Magnetic moments of Gd4Co3Ga16 (P4/mmm)

The starting structure is Materials Project mp-866687.

VASP relaxed the atoms and the lattice in PBE+U, with PBE PAW potentials (Co, Ga_d, Gd), a 520 eV cutoff, Gaussian smearing of 0.1 eV, U = 6 eV on Gd f and 5×5×3 k-points along the computed cell's own vectors. The spins are collinear and spin–orbit coupling is left out, so no moment has an orbital part. An atom's moment is the part within a sphere round it, so the atoms' moments needn't add up to the cell's. In a test, a search of spin orders like the one below ended with antiparallel spins for three in four known antiferromagnets, and with parallel ones for seven in eight ferromagnets.

Computing times, on virtual CPUs of a shared server
Method | k-points | Work | Runs | Total CPU time
PBE+U (VASP) | 5×5×3 | 1 cell of 23 atoms, relaxed | 6 | 33 h
A total includes any relaxation, mostly from another method's geometry, and further runs for band edges, spin states, other properties or references, whose cells and meshes can differ.

The PBE+U formation energy is against the pure elements, each relaxed by the same method, and has no fitted corrections. In a test on known compounds, such values lay typically 0.05 eV per atom from measured enthalpies, and over 0.18 in one case of ten. It doesn't show whether the crystal is stable against other compounds.

The crystal is tetragonal (P4/mmm). Its 23-atom cell in JSON:
{"lattice_angstrom": [[6.0666, 0.0, 0.0], [0.0, 6.0666, 0.0], [0.0, 0.0, 11.2005]], "species": ["Co", "Co", "Co", "Ga", "Ga", "Ga", "Ga", "Ga", "Ga", "Ga", "Ga", "Ga", "Ga", "Ga", "Ga", "Ga", "Ga", "Ga", "Ga", "Gd", "Gd", "Gd", "Gd"], "fractional": [[0.5, 0.5, 0.0], [0.5, 0.0, 0.5], [0.0, 0.5, 0.5], [0.5, 0.5, 0.2181], [0.5, 0.5, 0.7819], [0.0, 0.0, 0.8062], [0.0, 0.0, 0.1938], [0.7805, 0.7805, 0.0], [0.2195, 0.2195, 0.0], [0.2195, 0.7805, 0.0], [0.7805, 0.2195, 0.0], [0.7491, 0.7491, 0.6143], [0.2509, 0.2509, 0.6143], [0.2509, 0.7491, 0.3857], [0.7491, 0.2509, 0.3857], [0.2509, 0.2509, 0.3857], [0.7491, 0.7491, 0.3857], [0.2509, 0.7491, 0.6143], [0.7491, 0.2509, 0.6143], [0.0, 0.5, 0.8042], [0.0, 0.5, 0.1958], [0.5, 0.0, 0.1958], [0.5, 0.0, 0.8042]]}

Spin moments in μB, in the same order of atoms:
PBE+U: 0.00 0.00 0.00 0.00 0.00 0.00 0.00 0.00 0.00 0.00 0.00 0.00 0.00 0.00 0.00 0.00 0.00 0.00 0.00 6.92 −6.92 6.92 −6.92

Net spin moment of the 23-atom cell: PBE+U gives 0.00 μB
Formation energy: PBE+U gives −0.492 eV/atom
Volume: PBE+U gives 17.92 Å³ per atom

In PBE+U the state given has antiparallel spins that cancel, and no gap or one of under 0.1 eV. Its spins started with sizes of 7 μB on Gd. The crystal was first relaxed from a start with the spin of Gd opposed to those of the 3d metals, and two other patterns of signs were then tried at that geometry. The lower lay 6 meV per atom of Gd below the first state, so it was relaxed in its turn and is the one given. The first had parallel spins, with a net moment of 28.22 μB for this cell. So small a difference leaves the true order open. The relaxation kept the symmetry of the atoms and their starting spins. Any distortions of under 0.02 Å were then averaged out.